Relaxed structures: Na2CaZrO4

The Ca and Zr atoms of Na2CaZrO4 were arranged in different patterns on the sites that they share. All patterns used one cell of 24 atoms with 6 of these sites, and the atoms and the lattice relaxed.

Na2CaZrO4 (C2/m), relaxed in PBEsol (VASP):
{"group": "C2/m", "cell": {"a": 11.073, "b": 3.272, "c": 5.775, "beta": 100.48}, "sites": [["Ca", "2d", 0, 0.5, 0.5], ["Na", "4i", 0.2493, 0.5, 0.2543], ["O", "4i", 0.1031, 0.5, 0.8908], ["O", "4i", 0.1064, 0, 0.3374], ["Zr", "2a", 0, 0, 0]]}
